Magnetic moments of Y3Rh2CoGa8 (Immm)

The starting structure is that of Lu3Rh3Ga8 (Immm), with the Rh on one of its sites replaced by Co, and Lu replaced by Y.

VASP relaxed the atoms and the lattice in PBE, with PBE PAW potentials (Co, Ga_d, Y_sv, Rh_pv), a 520 eV cutoff, Gaussian smearing of 0.1 eV and 7×7×7 k-points along the computed cell's own vectors. The spins are collinear and spin–orbit coupling is left out, so no moment has an orbital part. An atom's moment is the part within a sphere round it, so the atoms' moments needn't add up to the cell's. In a test, such moments on V to Ni lay typically 0.2 to 0.4 μB from measured ordered moments. In a test, a search of spin orders like the one below ended with antiparallel spins for three in four known antiferromagnets, and with parallel ones for seven in eight ferromagnets.

Computing times, on virtual CPUs of a shared Intel Xeon server
Method | k-points | Work | Runs | Total CPU time
PBE (VASP) | 7×7×7 | 1 cell of 14 atoms, relaxed | 6 | 21 h
A total includes any relaxation, mostly from another method's geometry, and further runs for band edges, spin states, other properties or references, whose cells and meshes can differ.

The PBE formation energy is against the pure elements, each relaxed by the same method, and has no fitted corrections. In a test on known compounds, such values lay typically 0.05 eV per atom from measured enthalpies, and over 0.18 in one case of ten. It doesn't show whether the crystal is stable against other compounds.

The crystal is orthorhombic (Immm). Its 14-atom cell in extended XYZ format, in Å:
14
Lattice="4.2248 0 0 -2.1124 4.8206 6.2062 2.1124 -4.8206 6.2062" pbc="T T T"
Co 2.112 0 0
Ga 0 2.796 4.728
Ga 4.225 -2.796 7.684
Ga 4.225 -2.796 4.728
Ga 0 2.796 7.684
Ga 2.112 -1.285 8.314
Ga 2.112 1.285 4.099
Ga 2.112 1.285 8.314
Ga 2.112 -1.285 4.099
Y 0 0 6.206
Y 0 0 2.151
Y 0 0 10.262
Rh 2.112 -2.71 6.206
Rh 2.112 2.71 6.206

Spin moments in μB, in the same order of atoms:
PBE: 0.57 0.00 0.00 0.00 0.00 0.00 0.00 0.00 0.00 0.00 −0.02 −0.02 0.02 0.02

Property | Method and value
Net spin moment of the 14-atom cell | PBE gives 0.57 μB
Formation energy | PBE gives −0.630 eV/atom
Volume | PBE gives 18.06 Å³ per atom

In PBE the state given has parallel spins, and no gap or one of under 0.1 eV. Its spins started with sizes of 2.5 μB on Co. The crystal was first relaxed from a start with parallel spins, and two other patterns of signs were then tried at that geometry. The first state is the one given. The nearest other had antiparallel spins that cancel, and lay 4 meV per atom of Co above it. So small a difference leaves the true order open. The relaxation kept the symmetry of the atoms and their starting spins. Any distortions of under 0.02 Å were then averaged out.